Relaxed structures: Hf3Si2

The amount of Cd in Hf3Si2 was varied, by putting it in place of one Hf atom (4-fold site) in cells of 20 and 10 atoms. In each cell the atoms and the lattice relaxed.

Hf3Si2 (P4/mbm), relaxed in optPBE-vdW (VASP):
{"group": "P4/mbm", "cell": {"a": 7.041, "c": 3.683}, "sites": [["Hf", "2a", 0, 0, 0], ["Hf", "4h", 0.1737, 0.6737, 0.5], ["Si", "4g", 0.124, 0.376, 0]]}

Cd substituting for Hf (4-fold site) in Hf3Si2 (P4/mbm), 8.33% Cd, relaxed in r2SCAN (our DFT code):
{"group": "I4/m", "cell": {"a": 9.876, "c": 7.331}, "sites": [["Cd", "2a", 0, 0, 0], ["Hf", "2b", 0, 0, 0.5], ["Hf", "4c", 0, 0.5, 0], ["Hf", "16i", 0.0765, 0.7492, 0.2487], ["Si", "8h", 0.1242, 0.2476, 0.5], ["Si", "8h", 0.1309, 0.2579, 0]]}

Cd substituting for Hf (4-fold site) in Hf3Si2 (P4/mbm), 8.33% Cd, relaxed in PBEsol (our DFT code):
{"group": "I4/m", "cell": {"a": 9.826, "c": 7.265}, "sites": [["Cd", "2a", 0, 0, 0], ["Hf", "2b", 0, 0, 0.5], ["Hf", "4c", 0, 0.5, 0], ["Hf", "16i", 0.0763, 0.7494, 0.2486], ["Si", "8h", 0.1242, 0.2479, 0.5], ["Si", "8h", 0.1302, 0.2576, 0]]}

Cd substituting for Hf (4-fold site) in Hf3Si2 (P4/mbm), 8.33% Cd, relaxed in optPBE-vdW (VASP):
{"group": "I4/m", "cell": {"a": 9.945, "c": 7.38}, "sites": [["Cd", "2a", 0, 0, 0], ["Hf", "2b", 0, 0, 0.5], ["Hf", "4c", 0, 0.5, 0], ["Hf", "16i", 0.0762, 0.7491, 0.2484], ["Si", "8h", 0.1237, 0.2476, 0.5], ["Si", "8h", 0.1306, 0.2584, 0]]}

Cd substituting for Hf (4-fold site) in Hf3Si2 (P4/mbm), 8.33% Cd, relaxed in HSE06 (our DFT code):
{"group": "I4/m", "cell": {"a": 9.888, "c": 7.354}, "sites": [["Cd", "2a", 0, 0, 0], ["Hf", "2b", 0, 0, 0.5], ["Hf", "4c", 0, 0.5, 0], ["Hf", "16i", 0.0767, 0.2509, 0.2487], ["Si", "8h", 0.1235, 0.7528, 0.5], ["Si", "8h", 0.131, 0.7416, 0]]}

Cd substituting for Hf (4-fold site) in Hf3Si2 (P4/mbm), 16.7% Cd, relaxed in r2SCAN (our DFT code):
{"group": "P4/m", "cell": {"a": 6.913, "c": 3.721}, "sites": [["Cd", "1a", 0, 0, 0], ["Hf", "1c", 0.5, 0.5, 0], ["Hf", "4k", 0.1739, 0.6751, 0.5], ["Si", "4j", 0.1281, 0.3858, 0]]}

Cd substituting for Hf (4-fold site) in Hf3Si2 (P4/mbm), 16.7% Cd, relaxed in PBEsol (our DFT code):
{"group": "P4/m", "cell": {"a": 6.878, "c": 3.689}, "sites": [["Cd", "1a", 0, 0, 0], ["Hf", "1c", 0.5, 0.5, 0], ["Hf", "4k", 0.1735, 0.6753, 0.5], ["Si", "4j", 0.1284, 0.385, 0]]}

Cd substituting for Hf (4-fold site) in Hf3Si2 (P4/mbm), 16.7% Cd, relaxed in optPBE-vdW (VASP):
{"group": "P4/m", "cell": {"a": 6.971, "c": 3.742}, "sites": [["Cd", "1a", 0, 0, 0], ["Hf", "1c", 0.5, 0.5, 0], ["Hf", "4k", 0.1747, 0.6751, 0.5], ["Si", "4j", 0.1287, 0.3861, 0]]}

Cd substituting for Hf (4-fold site) in Hf3Si2 (P4/mbm), 16.7% Cd, relaxed in HSE06 (our DFT code):
{"group": "P4/m", "cell": {"a": 6.918, "c": 3.736}, "sites": [["Cd", "1a", 0, 0, 0], ["Hf", "1c", 0.5, 0.5, 0], ["Hf", "4k", 0.1741, 0.6752, 0.5], ["Si", "4j", 0.1286, 0.3861, 0]]}
